Relaxed structures: Ir2P

In Ir2P, every Ir atom was replaced by Co or Rh. Each began in the structure of Ir2P, and the atoms and the lattice relaxed within its symmetry.

Ir2P (Fm-3m), relaxed in r2SCAN:
{"group": "Fm-3m", "cell": {"a": 5.548}, "sites": [["Ir", "8c", 0.25, 0.25, 0.25], ["P", "4a", 0, 0, 0]]}

Co2P (Fm-3m), held on the lattice of Ir2P, spin-polarized, relaxed in r2SCAN:
{"group": "Fm-3m", "cell": {"a": 5.548}, "sites": [["Co", "8c", 0.25, 0.25, 0.25], ["P", "4a", 0, 0, 0]]}
